Relaxed structures: TiMoAl6

Films of TiMoAl6 with (010) faces were cut to different thicknesses. Each has the bulk's composition, and bare surfaces. Indices refer to the conventional cell of the ordered crystal (C2/m). On the tetragonal axes of the simpler crystal in which Ti and Mo aren't told apart, (010) is of the type {100}. The in-plane lattice was held at the bulk's, and all atoms relaxed.

The (010) surface of TiMoAl6 (C2/m), 3.8 Å film, relaxed in PBE:
16
Lattice="7.6669 0 0 -3.8181 8.4832 0 0 0 14.899" pbc="T T F"
Al 5.774 0.18 6.535
Al 0.095 2.133 6.458
Al 3.784 2.223 6.523
Ti -1.909 4.242 6.488
Al 0.065 6.261 6.523
Al 3.754 6.35 6.458
Al -1.925 8.304 6.535
Mo 1.924 4.242 6.698
Mo 3.833 0 8.201
Ti 0 0 8.411
Al 1.974 2.019 8.376
Al 5.663 2.109 8.441
Al -0.016 4.062 8.364
Al 3.865 4.421 8.364
Al -1.814 6.375 8.441
Al 1.875 6.464 8.376

The (010) surface of TiMoAl6 (C2/m), 5.7 Å film, relaxed in PBE:
24
Lattice="7.6669 0 0 -3.8181 8.4832 0 0 0 16.798" pbc="T T F"
Al 0.134 2.174 6.438
Al 3.753 2.231 6.447
Al 0.095 6.252 6.447
Al 3.714 6.309 6.438
Al 5.728 0.162 6.531
Ti -1.909 4.242 6.461
Al -1.879 8.322 6.531
Mo 1.924 4.242 6.681
Ti 0 0 8.399
Mo 3.833 0 8.399
Al 1.954 2.095 8.399
Al 5.723 2.171 8.399
Al -0.004 4.201 8.399
Al 3.853 4.282 8.399
Al -1.874 6.312 8.399
Al 1.895 6.388 8.399
Mo 1.924 4.242 10.117
Al 5.728 0.162 10.267
Ti -1.909 4.242 10.337
Al -1.879 8.322 10.267
Al 0.134 2.174 10.36
Al 3.753 2.231 10.35
Al 0.095 6.252 10.35
Al 3.714 6.309 10.36

The (010) surface of TiMoAl6 (C2/m), 7.6 Å film, relaxed in PBE:
32
Lattice="7.6669 0 0 -3.8181 8.4832 0 0 0 18.6969" pbc="T T F"
Al 0.124 2.163 6.436
Al 3.753 2.215 6.445
Al 0.096 6.268 6.445
Al 3.725 6.32 6.436
Al 5.719 0.168 6.481
Ti -1.909 4.242 6.494
Al -1.87 8.315 6.481
Mo 1.924 4.242 6.726
Ti 0 0 8.371
Mo 3.833 0 8.418
Al 1.938 2.091 8.388
Al 5.728 2.137 8.365
Al 0.007 4.205 8.423
Al 3.842 4.278 8.423
Al -1.88 6.346 8.365
Al 1.91 6.392 8.388
Al 5.751 0.036 10.274
Al 0.029 2.104 10.332
Al 3.82 2.151 10.308
Ti -1.909 4.242 10.326
Mo 1.924 4.242 10.279
Al 0.029 6.333 10.308
Al 3.819 6.379 10.332
Al -1.902 8.447 10.274
Mo 3.833 0 11.971
Ti 0 0 12.203
Al 0.039 4.074 12.216
Al 3.81 4.41 12.216
Al 2.005 2.026 12.252
Al 5.634 2.078 12.26
Al -1.785 6.405 12.26
Al 1.844 6.457 12.252

The (010) surface of TiMoAl6 (C2/m), 9.5 Å film, relaxed in PBE:
40
Lattice="7.6669 0 0 -3.8181 8.4832 0 0 0 20.5959" pbc="T T F"
Al 0.123 2.172 6.436
Al 3.748 2.221 6.428
Al 0.101 6.262 6.428
Al 3.726 6.312 6.436
Al 5.721 0.161 6.507
Ti -1.909 4.242 6.482
Al -1.872 8.323 6.507
Mo 1.924 4.242 6.724
Ti 0 0 8.394
Al 1.941 2.099 8.389
Al 5.727 2.141 8.353
Al 0.004 4.214 8.403
Al 3.845 4.269 8.403
Al -1.878 6.342 8.353
Al 1.908 6.384 8.389
Mo 3.833 0 8.457
Al 5.745 0.027 10.298
Al 0.016 2.113 10.298
Al 3.841 2.138 10.298
Ti -1.909 4.242 10.298
Mo 1.924 4.242 10.298
Al 0.008 6.345 10.298
Al 3.833 6.37 10.298
Al -1.896 8.456 10.298
Mo 3.833 0 12.139
Ti 0 0 12.202
Al 1.941 2.099 12.207
Al 5.727 2.141 12.243
Al 0.004 4.214 12.193
Al 3.845 4.269 12.193
Al -1.878 6.342 12.243
Al 1.908 6.384 12.207
Mo 1.924 4.242 13.872
Al 5.721 0.161 14.089
Ti -1.909 4.242 14.114
Al -1.872 8.323 14.089
Al 0.123 2.172 14.16
Al 3.748 2.221 14.168
Al 0.101 6.262 14.168
Al 3.726 6.312 14.16
